Relaxed structures: HfZr2PdNi3As4

In HfZr2PdNi3As4, every As atom was replaced by P or Sb. Each began in the structure of HfZr2PdNi3As4, and the atoms and the lattice relaxed within its symmetry.

HfZr2PdNi3As4 (Pm), relaxed in PBEsol (VASP):
{"group": "Pm", "cell": {"a": 6.435, "b": 3.812, "c": 7.242, "beta": 91.35}, "sites": [["As", "1a", 0.2303, 0, 0.3199], ["As", "1a", 0.7349, 0, 0.5965], ["As", "1b", 0.2356, 0.5, 0.8222], ["As", "1b", 0.7017, 0.5, 0.0421], ["Hf", "1a", 0.9988, 0, 0.0001], ["Ni", "1a", 0.1102, 0, 0.637], ["Ni", "1b", 0.3217, 0.5, 0.1384], ["Ni", "1b", 0.8592, 0.5, 0.7498], ["Pd", "1a", 0.6169, 0, 0.2459], ["Zr", "1b", 0.4495, 0.5, 0.5217], ["Zr", "1b", 0.9402, 0.5, 0.3772]]}

HfZr2PdNi3P4 (Pm), relaxed in PBEsol (VASP):
{"group": "Pm", "cell": {"a": 6.299, "b": 3.7, "c": 6.998, "beta": 92.14}, "sites": [["Hf", "1a", 0.9969, 0, 0.0032], ["Ni", "1a", 0.1179, 0, 0.6379], ["Ni", "1b", 0.3205, 0.5, 0.1354], ["Ni", "1b", 0.8457, 0.5, 0.7514], ["P", "1a", 0.2375, 0, 0.3206], ["P", "1a", 0.7479, 0, 0.5882], ["P", "1b", 0.2183, 0.5, 0.8217], ["P", "1b", 0.7032, 0.5, 0.0438], ["Pd", "1a", 0.6115, 0, 0.2391], ["Zr", "1b", 0.4534, 0.5, 0.5353], ["Zr", "1b", 0.9464, 0.5, 0.3743]]}

HfZr2PdNi3Sb4 (Pm), relaxed in PBEsol (VASP):
{"group": "Pm", "cell": {"a": 6.687, "b": 4.17, "c": 7.438, "beta": 92.58}, "sites": [["Hf", "1a", 0.9886, 0, 0.0105], ["Ni", "1a", 0.0931, 0, 0.3679], ["Ni", "1b", 0.2696, 0.5, 0.8793], ["Ni", "1b", 0.8609, 0.5, 0.2393], ["Pd", "1a", 0.696, 0, 0.7266], ["Sb", "1a", 0.2502, 0, 0.698], ["Sb", "1a", 0.7085, 0, 0.3613], ["Sb", "1b", 0.2399, 0.5, 0.2063], ["Sb", "1b", 0.6604, 0.5, 0.9369], ["Zr", "1b", 0.4749, 0.5, 0.5271], ["Zr", "1b", 0.9572, 0.5, 0.596]]}

HfZr2PdNi3Sb4 (Pm), held on the lattice of HfZr2PdNi3As4, relaxed in r2SCAN (VASP):
{"group": "Pm", "cell": {"a": 6.511, "b": 3.84, "c": 7.262, "beta": 91.34}, "sites": [["Hf", "1a", 0.9963, 0, 0.9939], ["Ni", "1a", 0.1076, 0, 0.6378], ["Ni", "1b", 0.3244, 0.5, 0.1401], ["Ni", "1b", 0.8804, 0.5, 0.7501], ["Pd", "1a", 0.6219, 0, 0.253], ["Sb", "1a", 0.2222, 0, 0.3168], ["Sb", "1a", 0.7188, 0, 0.6227], ["Sb", "1b", 0.2595, 0.5, 0.8199], ["Sb", "1b", 0.6858, 0.5, 0.0324], ["Zr", "1b", 0.4522, 0.5, 0.5021], ["Zr", "1b", 0.93, 0.5, 0.3822]]}

HfZr2PdNi3Sb4 (Pm), held on the lattice of HfZr2PdNi3As4, relaxed in PBEsol (VASP):
{"group": "Pm", "cell": {"a": 6.435, "b": 3.812, "c": 7.242, "beta": 91.35}, "sites": [["Hf", "1a", 0.998, 0, 0.9938], ["Ni", "1a", 0.1092, 0, 0.6378], ["Ni", "1b", 0.3228, 0.5, 0.1403], ["Ni", "1b", 0.8833, 0.5, 0.7492], ["Pd", "1a", 0.6219, 0, 0.2531], ["Sb", "1a", 0.22, 0, 0.3172], ["Sb", "1a", 0.7152, 0, 0.6263], ["Sb", "1b", 0.2648, 0.5, 0.8197], ["Sb", "1b", 0.6853, 0.5, 0.031], ["Zr", "1b", 0.4513, 0.5, 0.5], ["Zr", "1b", 0.9274, 0.5, 0.3825]]}
